Computed properties of PbMgCdSn2S5 (I4mm)

This crystal was modelled from PbCd2Sn2S5 (I4/mmm; itself made from PbSn4Te5 by substitution) by replacing 50% of the Cd by Hg in an ordered pattern, then replacing Hg by Mg.

PBE: plane-wave DFT, gave the structure
PET-OMAD-S: machine-learned potential, relaxed for itself

Computing times, on virtual CPUs of a shared Intel Xeon (Granite Rapids) server
Method | k-points | One run
PBE | 10×10×10 | 4.6 min on 2 CPUs
PET-OMAD-S | n/a | under 1 s on 1 CPU
One run is the wall time to compute the 10-atom cell from scratch, at fixed geometry with those k-points, plus any analysis of its bands, orbitals and charges, which differs between methods.

A machine-learned potential finds that this structure, once disturbed, distorts and gains at least 11 meV per atom. The density of states is a broadened average over interpolated bands, and can be 20% or more from the value at the Fermi level itself. The formation energy's elemental references include the S8 molecule.

The crystal is tetragonal (I4mm). Its primitive cell in POSCAR format:
PbMgCdSn2S5
1.0
-2.0389 2.0389 14.1562
2.0389 -2.0389 14.1562
2.0389 2.0389 -14.1562
S Mg Cd Sn Pb
5 1 1 2 1
Direct
0.1076 0.1076 0
0.5054 0.5054 0
0.8868 0.8868 0
0.2967 0.2967 0
0.708 0.708 0
0.7965 0.7965 0
0.2027 0.2027 0
0.3913 0.3913 0
0.6057 0.6057 0
0.9993 0.9993 0

At 0 K, PET-OMAD-S finds it unstable, with imaginary vibration at the zone centre (down to 33i cm⁻¹).

Property | Method and value
Formation energy (eV/atom) | PBE gives −0.624, PET-OMAD-S gives −0.662
Volume per atom (Å³) | PBE gives 23.54, PET-OMAD-S gives 22.24
Density of states at E_F (states/eV per atom) | PBE gives 0.01

It has no band gap in PBE.